Relaxed structures: In8P3As2Sb3

Biaxial strain was applied to In8P3As2Sb3 in the (100) plane. Positive strain is tensile. Indices refer to the conventional cell of the ordered crystal (Pm). The atoms and the rest of the lattice relaxed, so that the only stress is the imposed one.

In8P3As2Sb3 (Pm), -3% biaxial strain in the (100) plane, relaxed in PBEsol (VASP):
{"group": "Pm", "cell": {"a": 7.342, "b": 8.457, "c": 7.668, "beta": 108.46}, "sites": [["As", "2c", 0.6198, 0.2551, 0.3696], ["In", "1a", 0.5247, 0, 0.5168], ["In", "1a", 0.9814, 0, 0.9926], ["In", "1b", 0.4967, 0.5, 0.5123], ["In", "1b", 0.9881, 0.5, 0.0254], ["In", "2c", 0.5179, 0.2507, 0.0037], ["In", "2c", 0.9907, 0.2679, 0.4904], ["P", "1a", 0.6219, 0, 0.8719], ["P", "1b", 0.1291, 0.5, 0.3729], ["P", "1b", 0.6257, 0.5, 0.874], ["Sb", "1a", 0.1272, 0, 0.3711], ["Sb", "2c", 0.1243, 0.2572, 0.8678]]}

In8P3As2Sb3 (Pm), -1.5% biaxial strain in the (100) plane, relaxed in PBEsol (VASP):
{"group": "Pm", "cell": {"a": 7.455, "b": 8.587, "c": 7.611, "beta": 108.9}, "sites": [["As", "2c", 0.6223, 0.2551, 0.372], ["In", "1a", 0.5225, 0, 0.513], ["In", "1a", 0.9796, 0, 0.9903], ["In", "1b", 0.4949, 0.5, 0.5084], ["In", "1b", 0.9861, 0.5, 0.0217], ["In", "2c", 0.5179, 0.2506, 0.0021], ["In", "2c", 0.9915, 0.268, 0.49], ["P", "1a", 0.6223, 0, 0.8726], ["P", "1b", 0.1281, 0.5, 0.374], ["P", "1b", 0.625, 0.5, 0.8744], ["Sb", "1a", 0.1266, 0, 0.3736], ["Sb", "2c", 0.1258, 0.2564, 0.8718]]}

In8P3As2Sb3 (Pm), +1.5% biaxial strain in the (100) plane, relaxed in PBEsol (VASP):
{"group": "Pm", "cell": {"a": 7.497, "b": 8.849, "c": 7.682, "beta": 109.78}, "sites": [["As", "2c", 0.3767, 0.2551, 0.6263], ["In", "1a", 0.5065, 0, 0.5189], ["In", "1a", 0.9848, 0, 0.9767], ["In", "1b", 0.0145, 0.5, 0.9831], ["In", "1b", 0.5023, 0.5, 0.4924], ["In", "2c", 0.488, 0.2682, 0.9924], ["In", "2c", 0.9989, 0.2505, 0.5173], ["P", "1a", 0.8746, 0, 0.6235], ["P", "1b", 0.3767, 0.5, 0.1269], ["P", "1b", 0.8759, 0.5, 0.6245], ["Sb", "1a", 0.3784, 0, 0.1263], ["Sb", "2c", 0.8796, 0.255, 0.128]]}

In8P3As2Sb3 (Pm), +3% biaxial strain in the (100) plane, relaxed in PBEsol (VASP):
{"group": "Pm", "cell": {"a": 7.452, "b": 8.98, "c": 7.796, "beta": 110.21}, "sites": [["As", "2c", 0.3784, 0.255, 0.6277], ["In", "1a", 0.5037, 0, 0.5174], ["In", "1a", 0.9829, 0, 0.9756], ["In", "1b", 0.0121, 0.5, 0.9822], ["In", "1b", 0.5002, 0.5, 0.4921], ["In", "2c", 0.4869, 0.2683, 0.9926], ["In", "2c", 0.9973, 0.2505, 0.5167], ["P", "1a", 0.8752, 0, 0.6241], ["P", "1b", 0.3781, 0.5, 0.1267], ["P", "1b", 0.8768, 0.5, 0.6246], ["Sb", "1a", 0.3806, 0, 0.1263], ["Sb", "2c", 0.8826, 0.2546, 0.1285]]}

In8P3As2Sb3 (Pm), +3% biaxial strain in the (100) plane, other dimensions held, relaxed in PBEsol (VASP):
{"group": "Pm", "cell": {"a": 7.584, "b": 8.98, "c": 7.796, "beta": 109.87}, "sites": [["As", "2c", 0.3767, 0.2548, 0.6268], ["In", "1a", 0.5067, 0, 0.5182], ["In", "1a", 0.9849, 0, 0.9771], ["In", "1b", 0.0143, 0.5, 0.9838], ["In", "1b", 0.5023, 0.5, 0.493], ["In", "2c", 0.4879, 0.2682, 0.9925], ["In", "2c", 0.9987, 0.2507, 0.5167], ["P", "1a", 0.8749, 0, 0.6246], ["P", "1b", 0.3767, 0.5, 0.126], ["P", "1b", 0.8764, 0.5, 0.6252], ["Sb", "1a", 0.3782, 0, 0.1257], ["Sb", "2c", 0.8794, 0.2548, 0.1273]]}
